Relaxed structures: CaCuAs

In CaCuAs, every Cu atom was replaced by Li, Ag or Au. Each began in the structure of CaCuAs, and the atoms and the lattice relaxed within its symmetry.

CaCuAs (P-6m2), relaxed in LDA (GPAW):
{"group": "P-6m2", "cell": {"a": 4.035, "c": 4.052}, "sites": [["As", "1f", "2/3", "1/3", 0.5], ["Ca", "1a", 0, 0, 0], ["Cu", "1d", "1/3", "2/3", 0.5]]}

CaCuAs (P-6m2), relaxed in SCAN+rVV10 (VASP):
{"group": "P-6m2", "cell": {"a": 4.075, "c": 4.144}, "sites": [["As", "1f", "2/3", "1/3", 0.5], ["Ca", "1a", 0, 0, 0], ["Cu", "1d", "1/3", "2/3", 0.5]]}

CaCuAs (P-6m2), relaxed in HSE06 (VASP):
{"group": "P-6m2", "cell": {"a": 4.147, "c": 4.125}, "sites": [["As", "1f", "2/3", "1/3", 0.5], ["Ca", "1a", 0, 0, 0], ["Cu", "1d", "1/3", "2/3", 0.5]]}

CaLiAs (P-6m2), relaxed in LDA (GPAW):
{"group": "P-6m2", "cell": {"a": 4.193, "c": 3.976}, "sites": [["As", "1f", "2/3", "1/3", 0.5], ["Ca", "1a", 0, 0, 0], ["Li", "1d", "1/3", "2/3", 0.5]]}

CaLiAs (P-6m2), relaxed in SCAN+rVV10 (VASP):
{"group": "P-6m2", "cell": {"a": 4.248, "c": 4.081}, "sites": [["As", "1f", "2/3", "1/3", 0.5], ["Ca", "1a", 0, 0, 0], ["Li", "1d", "1/3", "2/3", 0.5]]}

CaLiAs (P-6m2), relaxed in HSE06 (VASP):
{"group": "P-6m2", "cell": {"a": 4.261, "c": 4.094}, "sites": [["As", "1f", "2/3", "1/3", 0.5], ["Ca", "1a", 0, 0, 0], ["Li", "1d", "1/3", "2/3", 0.5]]}

CaAgAs (P-6m2), relaxed in PBEsol (Quantum ESPRESSO):
{"group": "P-6m2", "cell": {"a": 4.36, "c": 4.077}, "sites": [["Ag", "1d", "1/3", "2/3", 0.5], ["As", "1f", "2/3", "1/3", 0.5], ["Ca", "1a", 0, 0, 0]]}

CaAgAs (P-6m2), relaxed in SCAN+rVV10 (VASP):
{"group": "P-6m2", "cell": {"a": 4.353, "c": 4.106}, "sites": [["Ag", "1d", "1/3", "2/3", 0.5], ["As", "1f", "2/3", "1/3", 0.5], ["Ca", "1a", 0, 0, 0]]}

CaAgAs (P-6m2), relaxed in HSE06 (VASP):
{"group": "P-6m2", "cell": {"a": 4.416, "c": 4.132}, "sites": [["Ag", "1d", "1/3", "2/3", 0.5], ["As", "1f", "2/3", "1/3", 0.5], ["Ca", "1a", 0, 0, 0]]}

CaAuAs (P-6m2), relaxed in LDA (GPAW):
{"group": "P-6m2", "cell": {"a": 4.308, "c": 4.022}, "sites": [["As", "1f", "2/3", "1/3", 0.5], ["Au", "1d", "1/3", "2/3", 0.5], ["Ca", "1a", 0, 0, 0]]}

CaAuAs (P-6m2), relaxed in SCAN+rVV10 (VASP):
{"group": "P-6m2", "cell": {"a": 4.3, "c": 4.138}, "sites": [["As", "1f", "2/3", "1/3", 0.5], ["Au", "1d", "1/3", "2/3", 0.5], ["Ca", "1a", 0, 0, 0]]}

CaAuAs (P-6m2), relaxed in HSE06 (VASP):
{"group": "P-6m2", "cell": {"a": 4.367, "c": 4.155}, "sites": [["As", "1f", "2/3", "1/3", 0.5], ["Au", "1d", "1/3", "2/3", 0.5], ["Ca", "1a", 0, 0, 0]]}
